SnGePb6 (P3m1)

This crystal was modelled from SnGeSi6 (P3m1; itself made from Si by substitution) by replacing Si by Pb.

The geometry is from r2SCAN (our DFT code, 500 eV cutoff) under symmetry constraints. Values from the hybrid HSE06 (our DFT code) and PBEsol (our DFT code) follow a separate relaxation.

Computing times, on virtual CPUs of a shared Intel Xeon server
Method | k-points | One run
r2SCAN (our DFT code) | 9×9×2 | 4.1 min on 1 CPU
PBEsol (our DFT code) | 9×9×2 | 2.4 min on 1 CPU
MS1 (VASP) | 9×9×2 | not given
r2SCAN+SOC (VASP) | 9×9×2 | not given
HSE06 (our DFT code) | 7×7×2 | 3.4 min on 8 CPUs
One run is the wall time to compute the 8-atom cell from scratch, at fixed geometry with those k-points, plus any analysis of its bands, orbitals and charges, which differs between methods.

A machine-learned potential finds that this structure, once disturbed, distorts and gains at least 173 meV per atom. HSE06 tends to make a metal's bands too wide and its moments too large, so a GGA is often nearer to measurement. The density of states is a broadened average over interpolated bands, and can be 20% or more from the value at the Fermi level itself.

The crystal is trigonal (P3m1). Its primitive cell in JSON:
{"lattice_angstrom": [[4.7623, 0.0, 0.0], [-2.3811, 4.1242, 0.0], [0.0, 0.0, 15.696]], "species": ["Pb", "Pb", "Pb", "Pb", "Pb", "Pb", "Ge", "Sn"], "fractional": [[0.3333, 0.6667, 0.0275], [0.6667, 0.3333, 0.2903], [0.3333, 0.6667, 0.2198], [0.6667, 0.3333, 0.484], [0.6667, 0.3333, 0.7779], [0.3333, 0.6667, 0.7061], [0.3333, 0.6667, 0.5301], [0.6667, 0.3333, 0.9644]]}

At 0 K, r2SCAN finds no imaginary vibration at the zone centre. In r2SCAN it is unstable against its elements.

Method | Formation energy (eV/atom) | Volume per atom (Å³) | Bulk modulus (GPa) | Density of states at E_F (states/eV per atom)
r2SCAN | 0.223 | 38.54 | n/a | 0.24
HSE06 | 0.277 | 38.31 | 33 | 0.22
PBEsol | 0.325 | 37.87 | n/a | 0.31

It has no band gap in r2SCAN, and the states at the Fermi level are mainly Pb p. It has none in HSE06 either. Local-orbital LDA in the program CP2K disagrees on the volume per atom, giving 34.54 Å³.